Relaxed structures: GdCoGe3

The crystal structure of GdCoGe3 was changed from I4mm to Cmmm or Pmn21. The composition was held, and the atoms and the lattice relaxed within each structure's symmetry.

GdCoGe3 (Cmmm), spin-polarized, relaxed in r2SCAN:
{"group": "Cmmm", "cell": {"a": 4.098, "b": 21.481, "c": 4.111}, "sites": [["Co", "4j", 0, 0.3917, 0.5], ["Gd", "4i", 0, 0.1689, 0], ["Ge", "4i", 0, 0.4424, 0], ["Ge", "4j", 0, 0.0579, 0.5], ["Ge", "4j", 0, 0.2856, 0.5]]}

GdCoGe3 (Cmmm), spin-polarized, relaxed in HSE06:
{"group": "Cmmm", "cell": {"a": 4.096, "b": 21.681, "c": 4.112}, "sites": [["Co", "4j", 0, 0.3912, 0.5], ["Gd", "4i", 0, 0.1698, 0], ["Ge", "4i", 0, 0.4429, 0], ["Ge", "4j", 0, 0.057, 0.5], ["Ge", "4j", 0, 0.2851, 0.5]]}

GdCoGe3 (Pmn21), spin-polarized, relaxed in r2SCAN:
{"group": "Pmn2_1", "cell": {"a": 5.913, "b": 5.503, "c": 5.563}, "sites": [["Co", "2a", 0, 0.389, 0.747], ["Gd", "2a", 0, 0.8663, 0.0013], ["Ge", "2a", 0, 0.0931, 0.469], ["Ge", "4b", 0.2347, 0.6562, 0.5422]]}

GdCoGe3 (Pmn21), spin-polarized, relaxed in HSE06:
{"group": "Pmn2_1", "cell": {"a": 5.903, "b": 5.485, "c": 5.549}, "sites": [["Co", "2a", 0, 0.3883, 0.7486], ["Gd", "2a", 0, 0.8686, 0.9993], ["Ge", "2a", 0, 0.1019, 0.4623], ["Ge", "4b", 0.2378, 0.6518, 0.5458]]}
